Crystal record: SbGa2AlP4 (P-4m2)

SbGa2AlP4 was modelled from InGa2AlP4 (P-4m2; itself made from GaAlP2 by substitution) by replacing In by Sb.

How was it computed?
Structure relaxed by PBEsol in the program VASP. Relaxed separately: the machine-learned potential MACE-MPA-0 and PBEsol+D3(BJ) (GPAW).

Computing times, on virtual CPUs of a shared Intel Xeon (Granite Rapids) server
Method | k-points | One run
PBEsol (VASP) | 10×10×4 | not given
PBEsol+D3(BJ) (GPAW) | 10×10×4 | not given
r2SCAN+SOC (our DFT code) | 10×10×4 | 18 min on 8 CPUs
HSE06 (our DFT code) | 6×6×2 | 6.9 min on 1 CPU
MACE-MPA-0 | n/a | under 1 s on 1 CPU
One run is the wall time to compute the 8-atom cell from scratch, at fixed geometry with those k-points, plus any analysis of its bands, orbitals and charges, which differs between methods.

A machine-learned potential finds that this structure, once disturbed, distorts and gains at least 76 meV per atom. The density of states is a broadened average over interpolated bands, and can be 20% or more from the value at the Fermi level itself. The formation energy's elemental references include orthorhombic P.

Where are the atoms?
The crystal is tetragonal (P-4m2). Its primitive cell in POSCAR format:
SbGa2AlP4
1.0
3.8851 0 0
0 3.8851 0
0 0 11.8431
Al P Ga Sb
1 4 2 1
Direct
0.5 0.5 0.5
0 0.5 0.8412
0.5 0 0.1588
0 0.5 0.3856
0.5 0 0.6144
0 0 0.7283
0 0 0.2717
0.5 0.5 0

What does the calculation predict?
Formation energy (eV/atom): PBEsol gives −0.130, MACE-MPA-0 gives −0.253, PBEsol+D3(BJ) gives −0.069
Volume per atom (Å³): PBEsol gives 22.35, MACE-MPA-0 gives 22.70, PBEsol+D3(BJ) gives 21.99
Density of states at E_F (states/eV per atom): PBEsol gives 0.44, PBEsol+D3(BJ) gives 0.45

It has no band gap in PBEsol. Local-orbital BLYP in the program SIESTA disagrees on the density of states at E_F, giving 0.14 states/eV per atom.

What is known of its stability?
At 0 K, MACE-MPA-0 finds it unstable against strain.